Computed properties of Cs5HF4 (C2/m)

The starting structure is a calculated one from the Alexandria database (agm006087695).

We optimised the atoms and lattice with plane-wave r2SCAN in our DFT code, keeping the symmetry. We then ran the hybrid HSE06 (VASP) and the hybrid DD-RSH-CAM+SOC (our DFT code) on the result. For comparison we relaxed it with PBEsol (our DFT code).

Computing times, on virtual CPUs of a shared AMD EPYC server
Method | k-points | One run
r2SCAN (our DFT code) | 6×6×6 | 98 s on 1 CPU
PBEsol (our DFT code) | 6×6×6 | 78 s on 1 CPU
r2SCAN-L (VASP) | 6×6×6 | not given
r2SCAN+D3(BJ)-ATM+SOC (our DFT code) | 6×6×6 | 2.1 min on 2 CPUs
DD-RSH-CAM+SOC (our DFT code) | 4×4×4 | 5.8 min on 8 CPUs
HSE06 (VASP) | 4×4×4 | not given
One run is the wall time to compute the 10-atom cell from scratch, at fixed geometry with those k-points, plus any analysis of its bands, orbitals and charges, which differs between methods. One run of DD-RSH-CAM+SOC (our DFT code) leaves out the run for its permittivity. Semilocal runs correct the energies, forces and stresses of HSE06 (VASP) for a coarse k-mesh, and a single run's time leaves them out.

DD-RSH-CAM is a range-separated dielectric-dependent hybrid on PBE, with full exact exchange at short range and a share 1/ε∞ at long range. Its range is here the published mean, and isn't fitted. By the cell's electronic permittivity in r2SCAN, 1/ε∞ is 41.8%. The HSE06 k-mesh is coarse, which can put its gap about 0.05 eV off.

The crystal is monoclinic (C2/m). Its primitive cell in POSCAR format:
Cs5HF4
1.0
0 -4.2855 0
-7.119 2.1427 0.0009
-1.9273 2.1427 -9.1524
H F Cs
1 4 5
Direct
0 0.5 0.5
0.7979 0.8925 0.7034
0.2021 0.1075 0.2966
0.5973 0.2956 0.8991
0.4027 0.7044 0.1009
0 0 0
0.7981 0.4025 0.1937
0.2019 0.5975 0.8063
0.6049 0.8149 0.3948
0.3951 0.1851 0.6052

At 0 K, r2SCAN finds no imaginary vibration at the zone centre.

Property | Method and value
Band gap (eV) | r2SCAN gives 3.86, HSE06 gives 4.69, PBEsol gives 3.44, DD-RSH-CAM+SOC gives 6.80
Formation energy (eV/atom) | r2SCAN gives −2.339, PBEsol gives −2.170
Volume per atom (Å³) | r2SCAN gives 27.92, PBEsol gives 27.03
Mean static permittivity | r2SCAN gives 8.6, PBEsol gives 10.1
Bulk modulus (GPa) | PBEsol gives 21
Mean electronic permittivity | r2SCAN gives 2.39, PBEsol gives 2.58
Shear modulus (GPa) | PBEsol gives 10
Debye temperature from elasticity (K) | PBEsol gives 164

In r2SCAN the gap is nearly direct; the valence edge is mainly H s; the conduction edge is mainly Cs d.